Relaxed structures: MgMoN2

In MgMoN2, one Mo atom in 8 was replaced by Ti, Ag or Pb. All runs used one cell of 32 atoms, in which the atoms and the lattice relaxed.

MgMoN2 (P63/mmc), relaxed in optPBE-vdW (VASP):
{"group": "P6_3/mmc", "cell": {"a": 2.931, "c": 10.598}, "sites": [["Mg", "2a", 0, 0, 0], ["Mo", "2d", "1/3", "2/3", 0.75], ["N", "4f", "1/3", "2/3", 0.1271]]}

Ti substituting for Mo in MgMoN2 (P63/mmc), 1 in 8, relaxed in r2SCAN (our DFT code):
{"group": "P-6m2", "cell": {"a": 5.844, "c": 10.466}, "sites": [["Mg", "2h", "1/3", "2/3", 0.2473], ["Mg", "6n", 0.3321, 0.1661, 0.2468], ["Mo", "1f", "2/3", "1/3", 0.5], ["Mo", "3j", 0.003, 0.5015, 0], ["Mo", "3k", 0.1666, 0.3333, 0.5], ["N", "2g", 0, 0, 0.3781], ["N", "2i", "2/3", "1/3", 0.1217], ["N", "6n", 0.1671, 0.3341, 0.1211], ["N", "6n", 0.5001, 0.0002, 0.3779], ["Ti", "1a", 0, 0, 0]]}

Ti substituting for Mo in MgMoN2 (P63/mmc), 1 in 8, relaxed in PBEsol (our DFT code):
{"group": "P-6m2", "cell": {"a": 5.821, "c": 10.448}, "sites": [["Mg", "2h", "1/3", "2/3", 0.2471], ["Mg", "6n", 0.332, 0.166, 0.2466], ["Mo", "1f", "2/3", "1/3", 0.5], ["Mo", "3j", 0.0028, 0.5014, 0], ["Mo", "3k", 0.1666, 0.3333, 0.5], ["N", "2g", 0, 0, 0.3789], ["N", "2i", "2/3", "1/3", 0.121], ["N", "6n", 0.1671, 0.3342, 0.1205], ["N", "6n", 0.5001, 0.0002, 0.3786], ["Ti", "1a", 0, 0, 0]]}

Ti substituting for Mo in MgMoN2 (P63/mmc), 1 in 8, relaxed in optPBE-vdW (VASP):
{"group": "P-6m2", "cell": {"a": 5.887, "c": 10.537}, "sites": [["Mg", "2h", "1/3", "2/3", 0.2471], ["Mg", "6n", 0.332, 0.166, 0.2467], ["Mo", "1f", "2/3", "1/3", 0.5], ["Mo", "3j", 0.0028, 0.5014, 0], ["Mo", "3k", 0.1666, 0.3333, 0.5], ["N", "2g", 0, 0, 0.3778], ["N", "2i", "2/3", "1/3", 0.1221], ["N", "6n", 0.167, 0.3341, 0.1215], ["N", "6n", 0.5001, 0.0002, 0.3776], ["Ti", "1a", 0, 0, 0]]}

Ti substituting for Mo in MgMoN2 (P63/mmc), 1 in 8, relaxed in r2SCAN+rVV10 (our DFT code):
{"group": "P-6m2", "cell": {"a": 5.833, "c": 10.445}, "sites": [["Mg", "2h", "1/3", "2/3", 0.2472], ["Mg", "6n", 0.3321, 0.166, 0.2468], ["Mo", "1f", "2/3", "1/3", 0.5], ["Mo", "3j", 0.0029, 0.5014, 0], ["Mo", "3k", 0.1666, 0.3333, 0.5], ["N", "2g", 0, 0, 0.378], ["N", "2i", "2/3", "1/3", 0.1219], ["N", "6n", 0.167, 0.334, 0.1213], ["N", "6n", 0.5001, 0.0002, 0.3777], ["Ti", "1a", 0, 0, 0]]}

Ag substituting for Mo in MgMoN2 (P63/mmc), 1 in 8, spin-polarized, relaxed in r2SCAN (our DFT code):
{"group": "P-6m2", "cell": {"a": 5.89, "c": 10.516}, "sites": [["Ag", "1a", 0, 0, 0], ["Mg", "2h", "1/3", "2/3", 0.258], ["Mg", "6n", 0.3332, 0.1666, 0.2474], ["Mo", "1f", "2/3", "1/3", 0.5], ["Mo", "3j", 0.0101, 0.5051, 0], ["Mo", "3k", 0.1662, 0.3324, 0.5], ["N", "2g", 0, 0, 0.377], ["N", "2i", "2/3", "1/3", 0.1198], ["N", "6n", 0.1791, 0.3582, 0.1261], ["N", "6n", 0.5012, 0.0024, 0.3786]]}

Ag substituting for Mo in MgMoN2 (P63/mmc), 1 in 8, spin-polarized, relaxed in PBEsol (our DFT code) (doubtful):
{"group": "P-6m2", "cell": {"a": 5.865, "c": 10.492}, "sites": [["Ag", "1a", 0, 0, 0], ["Mg", "2h", "1/3", "2/3", 0.2581], ["Mg", "6n", 0.3331, 0.1665, 0.2469], ["Mo", "1f", "2/3", "1/3", 0.5], ["Mo", "3j", 0.0091, 0.5046, 0], ["Mo", "3k", 0.1663, 0.3325, 0.5], ["N", "2g", 0, 0, 0.3777], ["N", "2i", "2/3", "1/3", 0.1194], ["N", "6n", 0.1792, 0.3583, 0.1255], ["N", "6n", 0.5012, 0.0025, 0.3792]]}

Ag substituting for Mo in MgMoN2 (P63/mmc), 1 in 8, spin-polarized, relaxed in optPBE-vdW (VASP) (doubtful):
{"group": "P-6m2", "cell": {"a": 5.94, "c": 10.574}, "sites": [["Ag", "1a", 0, 0, 0], ["Mg", "2h", "1/3", "2/3", 0.2581], ["Mg", "6n", 0.333, 0.1665, 0.2469], ["Mo", "1f", "2/3", "1/3", 0.5], ["Mo", "3j", 0.0119, 0.5059, 0], ["Mo", "3k", 0.1662, 0.3324, 0.5], ["N", "2g", 0, 0, 0.3764], ["N", "2i", "2/3", "1/3", 0.1202], ["N", "6n", 0.1801, 0.3601, 0.1267], ["N", "6n", 0.5013, 0.0026, 0.3783]]}

Ag substituting for Mo in MgMoN2 (P63/mmc), 1 in 8, spin-polarized, relaxed in r2SCAN+rVV10 (our DFT code):
{"group": "P-6m2", "cell": {"a": 5.878, "c": 10.496}, "sites": [["Ag", "1a", 0, 0, 0], ["Mg", "2h", "1/3", "2/3", 0.258], ["Mg", "6n", 0.3331, 0.1665, 0.2474], ["Mo", "1f", "2/3", "1/3", 0.5], ["Mo", "3j", 0.0099, 0.5049, 0], ["Mo", "3k", 0.1662, 0.3324, 0.5], ["N", "2g", 0, 0, 0.3768], ["N", "2i", "2/3", "1/3", 0.12], ["N", "6n", 0.1789, 0.3579, 0.1263], ["N", "6n", 0.5012, 0.0024, 0.3784]]}

Ag substituting for Mo in MgMoN2 (P63/mmc), 1 in 8, spin-polarized, relaxed in HSE06 (our DFT code):
{"group": "P-6m2", "cell": {"a": 5.859, "c": 10.489}, "sites": [["Ag", "1a", 0, 0, 0], ["Mg", "2h", "1/3", "2/3", 0.2586], ["Mg", "6n", 0.3334, 0.1667, 0.2477], ["Mo", "1f", "2/3", "1/3", 0.5], ["Mo", "3j", 0.0105, 0.5052, 0], ["Mo", "3k", 0.1662, 0.3325, 0.5], ["N", "2g", 0, 0, 0.3777], ["N", "2i", "2/3", "1/3", 0.1189], ["N", "6n", 0.18, 0.3601, 0.125], ["N", "6n", 0.5012, 0.0025, 0.3795]]}

Pb substituting for Mo in MgMoN2 (P63/mmc), 1 in 8, relaxed in r2SCAN (our DFT code):
{"group": "P-6m2", "cell": {"a": 5.919, "c": 10.54}, "sites": [["Mg", "2h", "1/3", "2/3", 0.2542], ["Mg", "6n", 0.3349, 0.1675, 0.2501], ["Mo", "1f", "2/3", "1/3", 0.5], ["Mo", "3j", 0.0023, 0.5012, 0], ["Mo", "3k", 0.1664, 0.3328, 0.5], ["N", "2g", 0, 0, 0.3781], ["N", "2i", "2/3", "1/3", 0.1209], ["N", "6n", 0.1754, 0.3508, 0.1273], ["N", "6n", 0.5007, 0.0014, 0.379], ["Pb", "1a", 0, 0, 0]]}

Pb substituting for Mo in MgMoN2 (P63/mmc), 1 in 8, relaxed in PBEsol (our DFT code):
{"group": "P-6m2", "cell": {"a": 5.904, "c": 10.516}, "sites": [["Mg", "2h", "1/3", "2/3", 0.2552], ["Mg", "6n", 0.3351, 0.1675, 0.2496], ["Mo", "1f", "2/3", "1/3", 0.5], ["Mo", "3j", 0.0036, 0.5018, 0], ["Mo", "3k", 0.1663, 0.3327, 0.5], ["N", "2g", 0, 0, 0.3788], ["N", "2i", "2/3", "1/3", 0.12], ["N", "6n", 0.1767, 0.3533, 0.1269], ["N", "6n", 0.5008, 0.0016, 0.3797], ["Pb", "1a", 0, 0, 0]]}

Pb substituting for Mo in MgMoN2 (P63/mmc), 1 in 8, relaxed in optPBE-vdW (VASP):
{"group": "P-6m2", "cell": {"a": 5.973, "c": 10.607}, "sites": [["Mg", "2h", "1/3", "2/3", 0.2552], ["Mg", "6n", 0.3352, 0.1676, 0.2497], ["Mo", "1f", "2/3", "1/3", 0.5], ["Mo", "3j", 0.0036, 0.5018, 0], ["Mo", "3k", 0.1663, 0.3326, 0.5], ["N", "2g", 0, 0, 0.3776], ["N", "2i", "2/3", "1/3", 0.1211], ["N", "6n", 0.1767, 0.3533, 0.128], ["N", "6n", 0.5009, 0.0017, 0.3787], ["Pb", "1a", 0, 0, 0]]}

Pb substituting for Mo in MgMoN2 (P63/mmc), 1 in 8, relaxed in r2SCAN+rVV10 (our DFT code):
{"group": "P-6m2", "cell": {"a": 5.907, "c": 10.519}, "sites": [["Mg", "2h", "1/3", "2/3", 0.2542], ["Mg", "6n", 0.3349, 0.1674, 0.2501], ["Mo", "1f", "2/3", "1/3", 0.5], ["Mo", "3j", 0.0022, 0.5011, 0], ["Mo", "3k", 0.1664, 0.3328, 0.5], ["N", "2g", 0, 0, 0.3779], ["N", "2i", "2/3", "1/3", 0.1211], ["N", "6n", 0.1753, 0.3505, 0.1276], ["N", "6n", 0.5007, 0.0014, 0.3787], ["Pb", "1a", 0, 0, 0]]}
